Relaxed structures: Li2TaNbO6

In Li2TaNbO6, one Li atom in 8 (site 2 of 2) was replaced by Mg, Pd or Hg. All runs used one cell of 40 atoms, in which the atoms and the lattice relaxed.

Mg substituting for Li (site 2 of 2) in Li2TaNbO6 (R3), 1 in 8, relaxed in PBEsol (Quantum ESPRESSO):
{"group": "R3", "cell": {"a": 10.306, "c": 13.824}, "sites": [["Li", "3a", 0, 0, 0.2846], ["Li", "9b", 0.0001, 0.4993, 0.2775], ["Li", "9b", 0.1673, 0.3371, 0.1157], ["Mg", "3a", 0, 0, 0.7878], ["Nb", "3a", 0, 0, 0.9986], ["Nb", "9b", 0.0024, 0.5003, 0.9971], ["O", "9b", 0.0032, 0.1897, 0.2375], ["O", "9b", 0.0034, 0.8167, 0.7375], ["O", "9b", 0.0053, 0.3132, 0.7369], ["O", "9b", 0.0053, 0.691, 0.2368], ["O", "9b", 0.0203, 0.8579, 0.4035], ["O", "9b", 0.0207, 0.1597, 0.9001], ["O", "9b", 0.1706, 0.1488, 0.0699], ["O", "9b", 0.1714, 0.0239, 0.5699], ["Ta", "3a", 0, 0, 0.4985], ["Ta", "9b", 0.1675, 0.8294, 0.8297]]}

Pd substituting for Li (site 2 of 2) in Li2TaNbO6 (R3), 1 in 8, spin-polarized, relaxed in PBEsol (Quantum ESPRESSO):
{"group": "R3", "cell": {"a": 10.333, "c": 13.873}, "sites": [["Li", "3a", 0, 0, 0.2798], ["Li", "9b", 0.0002, 0.5024, 0.7837], ["Li", "9b", 0.0053, 0.5051, 0.2827], ["Nb", "3a", 0, 0, 0.0041], ["Nb", "9b", 0.0049, 0.5021, 0.9979], ["O", "9b", 0.0018, 0.3108, 0.7356], ["O", "9b", 0.002, 0.6896, 0.2331], ["O", "9b", 0.0069, 0.19, 0.233], ["O", "9b", 0.0095, 0.8035, 0.729], ["O", "9b", 0.0164, 0.1691, 0.9096], ["O", "9b", 0.0187, 0.8589, 0.4006], ["O", "9b", 0.1691, 0.1442, 0.072], ["O", "9b", 0.1728, 0.0265, 0.5673], ["Pd", "3a", 0, 0, 0.7884], ["Ta", "3a", 0, 0, 0.4999], ["Ta", "9b", 0.0015, 0.4985, 0.4998]]}

Hg substituting for Li (site 2 of 2) in Li2TaNbO6 (R3), 1 in 8, relaxed in PBEsol (Quantum ESPRESSO):
{"group": "R3", "cell": {"a": 10.444, "c": 13.801}, "sites": [["Hg", "3a", 0, 0, 0.7478], ["Li", "3a", 0, 0, 0.2847], ["Li", "9b", 0.0001, 0.5052, 0.7791], ["Li", "9b", 0.1626, 0.8277, 0.6119], ["Nb", "3a", 0, 0, 0.996], ["Nb", "9b", 0.0097, 0.5015, 0.9961], ["O", "9b", 0.0013, 0.3111, 0.7397], ["O", "9b", 0.0042, 0.1863, 0.2381], ["O", "9b", 0.0046, 0.6983, 0.2367], ["O", "9b", 0.0066, 0.7962, 0.7355], ["O", "9b", 0.0215, 0.861, 0.407], ["O", "9b", 0.0259, 0.1677, 0.905], ["O", "9b", 0.1689, 0.1415, 0.07], ["O", "9b", 0.1705, 0.0266, 0.5754], ["Ta", "3a", 0, 0, 0.5003], ["Ta", "9b", 0.168, 0.3389, 0.8311]]}
